Relaxed structures: InGaAsSb

In InGaAsSb, one As atom in 7 was replaced by Ge, Se or Sn. All runs used one cell of 28 atoms, in which the atoms and the lattice relaxed.

Ge substituting for As in InGaAsSb (R3m), 1 in 7, relaxed in LDA (VASP):
{"group": "R3", "cell": {"a": 11.191, "c": 21.379}, "sites": [["As", "9b", 0.0471, 0.8088, 0.797], ["As", "9b", 0.1438, 0.4289, 0.1292], ["Ga", "3a", 0, 0, 0.4944], ["Ga", "9b", 0.0472, 0.8135, 0.1608], ["Ga", "9b", 0.1421, 0.428, 0.4946], ["Ge", "3a", 0, 0, 0.1299], ["In", "3a", 0, 0, 0.0098], ["In", "9b", 0.0502, 0.811, 0.6753], ["In", "9b", 0.1441, 0.4295, 0.0073], ["Sb", "3a", 0, 0, 0.618], ["Sb", "9b", 0.0489, 0.8076, 0.2844], ["Sb", "9b", 0.1436, 0.4304, 0.6174]]}

Se substituting for As in InGaAsSb (R3m), 1 in 7, relaxed in LDA (VASP):
{"group": "R3", "cell": {"a": 11.417, "c": 20.985}, "sites": [["As", "9b", 0.0457, 0.8101, 0.7964], ["As", "9b", 0.1423, 0.4305, 0.13], ["Ga", "3a", 0, 0, 0.4944], ["Ga", "9b", 0.0502, 0.8002, 0.1617], ["Ga", "9b", 0.1426, 0.4295, 0.495], ["In", "3a", 0, 0, 0.003], ["In", "9b", 0.0447, 0.8084, 0.6721], ["In", "9b", 0.1424, 0.4282, 0.0059], ["Sb", "3a", 0, 0, 0.6192], ["Sb", "9b", 0.0469, 0.8108, 0.2862], ["Sb", "9b", 0.1421, 0.4261, 0.6204], ["Se", "3a", 0, 0, 0.1301]]}

Sn substituting for As in InGaAsSb (R3m), 1 in 7, relaxed in LDA (VASP):
{"group": "R3", "cell": {"a": 11.263, "c": 21.423}, "sites": [["As", "9b", 0.0439, 0.8092, 0.798], ["As", "9b", 0.1451, 0.4323, 0.1284], ["Ga", "3a", 0, 0, 0.4944], ["Ga", "9b", 0.0504, 0.8038, 0.1619], ["Ga", "9b", 0.1398, 0.4274, 0.495], ["In", "3a", 0, 0, 0.0023], ["In", "9b", 0.0494, 0.812, 0.6765], ["In", "9b", 0.1457, 0.43, 0.0063], ["Sb", "3a", 0, 0, 0.6184], ["Sb", "9b", 0.0503, 0.8063, 0.2853], ["Sb", "9b", 0.1407, 0.4255, 0.6172], ["Sn", "3a", 0, 0, 0.1291]]}
